Computed properties of AgCuZnSiTeSe3 (P1)

This crystal was built from AgCuZnSnSe4 (I-4) by replacing Sn by Si, then replacing 25% of the Se by Te in an ordered pattern.

Structure relaxed by HSE06 in our DFT code. Relaxed separately: r2SCAN (our DFT code) and the machine-learned potential PET-OMat-S.

Computing times, on virtual CPUs of a shared AMD EPYC server
Method | k-points | One run
HSE06 (our DFT code) | 3×3×3 | 2 min on 1 CPU
r2SCAN (our DFT code) | 7×7×7 | 3.6 min on 2 CPUs
r2SCAN+D4 (our DFT code) | 7×7×7 | 2.6 min on 2 CPUs
PET-OMat-S | n/a | under 1 s on 1 CPU
One run is the wall time to compute the 8-atom cell from scratch, at fixed geometry with those k-points, plus any analysis of its bands, orbitals and charges, which differs between methods. Semilocal runs correct the energies, forces and stresses of HSE06 (our DFT code) for a coarse k-mesh, and a single run's time leaves them out.

Spin-orbit coupling is left out of the properties listed below, though the crystal holds Te. The HSE06 k-mesh is coarse, which can put its gap about 0.05 eV off.

data_AgCuZnSiTeSe3
_symmetry_space_group_name_H-M 'P1'
_symmetry_Int_Tables_number 1
_cell_length_a 5.797
_cell_length_b 5.863
_cell_length_c 7.012
_cell_angle_alpha 113.65
_cell_angle_beta 114.32
_cell_angle_gamma 90.41
loop_
_atom_site_label
_atom_site_fract_x
_atom_site_fract_y
_atom_site_fract_z
Cu1 0.261 0.7443 0.5086
Zn1 0.486 0.4837 0.9928
Te1 0.8658 0.8848 0.2639
Se1 0.1077 0.5854 0.7307
Se2 0.4097 0.3903 0.2802
Se3 0.6149 0.1417 0.7303
Ag1 0.0114 0.0075 0.9855
Si1 0.7434 0.2624 0.508

Property | Method and value
Band gap (eV) | HSE06 gives 1.74, r2SCAN gives 1.05
Formation energy (eV/atom) | HSE06 gives −0.447, r2SCAN gives −0.386, PET-OMat-S gives −0.314
Volume per atom (Å³) | HSE06 gives 24.33, r2SCAN gives 23.95, PET-OMat-S gives 24.70
Bulk modulus (GPa) | PET-OMat-S gives 52

In HSE06 the gap is direct. Local-orbital LDA in the program CP2K disagrees on the band gap, giving 0.55 eV. PBEsol in our DFT code disagrees on the band gap, giving 0.55 eV.

At 0 K, HSE06 finds no imaginary vibration at the zone centre. Its HSE06 energy of mixing from AgCuZnSiSe4 and AgCuZnSiTe4 in the I-4 structure is +11 meV/atom.